Relaxed structures: CrNi14Ga

One point defect at a time was put into CrNi14Ga: Ni vacancy (site 1 of 5); Ga-on-Ni antisite (site 2 of 5). The perfect cell has 32 atoms. Its lattice was held, and the atoms relaxed.

CrNi14Ga (P4/mmm), spin-polarized, relaxed in r2SCAN+rVV10:
{"group": "P4/mmm", "cell": {"a": 4.94, "c": 7.004}, "sites": [["Cr", "1a", 0, 0, 0], ["Ga", "1c", 0.5, 0.5, 0], ["Ni", "1b", 0, 0, 0.5], ["Ni", "1d", 0.5, 0.5, 0.5], ["Ni", "2e", 0, 0.5, 0.5], ["Ni", "2f", 0, 0.5, 0], ["Ni", "8r", 0.2497, 0.2497, 0.2553]]}

A neutral Ni vacancy (site 1 of 5) in CrNi14Ga (P4/mmm), 32-atom cell, spin-polarized, relaxed in r2SCAN:
{"group": "I4/mmm", "cell": {"a": 7.013, "c": 14.06}, "sites": [["Cr", "4e", 0, 0, 0.25], ["Ga", "4d", 0, 0.5, 0.25], ["Ni", "2b", 0, 0, 0.5], ["Ni", "4c", 0, 0.5, 0], ["Ni", "8f", 0.25, 0.25, 0.25], ["Ni", "8h", 0.2487, 0.2487, 0], ["Ni", "16n", 0, 0.2469, 0.1203], ["Ni", "16n", 0, 0.2505, 0.3774]]}

A neutral Ni vacancy (site 1 of 5) in CrNi14Ga (P4/mmm), 32-atom cell, spin-polarized, relaxed in PBEsol:
{"group": "I4/mmm", "cell": {"a": 6.969, "c": 13.9}, "sites": [["Cr", "4e", 0, 0, 0.2493], ["Ga", "4d", 0, 0.5, 0.25], ["Ni", "2b", 0, 0, 0.5], ["Ni", "4c", 0, 0.5, 0], ["Ni", "8f", 0.25, 0.25, 0.25], ["Ni", "8h", 0.2486, 0.2486, 0], ["Ni", "16n", 0, 0.2441, 0.1227], ["Ni", "16n", 0, 0.248, 0.3755]]}

A neutral Ni vacancy (site 1 of 5) in CrNi14Ga (P4/mmm), 32-atom cell, spin-polarized, relaxed in r2SCAN+rVV10:
{"group": "I4/mmm", "cell": {"a": 6.987, "c": 14.007}, "sites": [["Cr", "4e", 0, 0, 0.2502], ["Ga", "4d", 0, 0.5, 0.25], ["Ni", "2b", 0, 0, 0.5], ["Ni", "4c", 0, 0.5, 0], ["Ni", "8f", 0.25, 0.25, 0.25], ["Ni", "8h", 0.2484, 0.2484, 0], ["Ni", "16n", 0, 0.2467, 0.1204], ["Ni", "16n", 0, 0.2504, 0.3773]]}

A neutral Ga-on-Ni antisite (site 2 of 5) in CrNi14Ga (P4/mmm), 32-atom cell, spin-polarized, relaxed in r2SCAN:
{"group": "I4/mmm", "cell": {"a": 7.013, "c": 14.06}, "sites": [["Cr", "4d", 0, 0.5, 0.25], ["Ga", "2b", 0, 0, 0.5], ["Ga", "4e", 0, 0, 0.2501], ["Ni", "2a", 0, 0, 0], ["Ni", "4c", 0, 0.5, 0], ["Ni", "8f", 0.25, 0.25, 0.25], ["Ni", "8h", 0.2465, 0.2465, 0], ["Ni", "16n", 0, 0.2497, 0.1228], ["Ni", "16n", 0, 0.2529, 0.3766]]}

A neutral Ga-on-Ni antisite (site 2 of 5) in CrNi14Ga (P4/mmm), 32-atom cell, spin-polarized, relaxed in PBEsol:
{"group": "I4/mmm", "cell": {"a": 6.969, "c": 13.9}, "sites": [["Cr", "4d", 0, 0.5, 0.25], ["Ga", "2b", 0, 0, 0.5], ["Ga", "4e", 0, 0, 0.2498], ["Ni", "2a", 0, 0, 0], ["Ni", "4c", 0, 0.5, 0], ["Ni", "8f", 0.25, 0.25, 0.25], ["Ni", "8h", 0.2472, 0.2472, 0], ["Ni", "16n", 0, 0.253, 0.1251], ["Ni", "16n", 0, 0.2549, 0.3744]]}

A neutral Ga-on-Ni antisite (site 2 of 5) in CrNi14Ga (P4/mmm), 32-atom cell, spin-polarized, relaxed in r2SCAN+rVV10:
{"group": "I4/mmm", "cell": {"a": 6.987, "c": 14.007}, "sites": [["Cr", "4d", 0, 0.5, 0.25], ["Ga", "2b", 0, 0, 0.5], ["Ga", "4e", 0, 0, 0.2501], ["Ni", "2a", 0, 0, 0], ["Ni", "4c", 0, 0.5, 0], ["Ni", "8f", 0.25, 0.25, 0.25], ["Ni", "8h", 0.2466, 0.2466, 0], ["Ni", "16n", 0, 0.2499, 0.1229], ["Ni", "16n", 0, 0.2529, 0.3765]]}
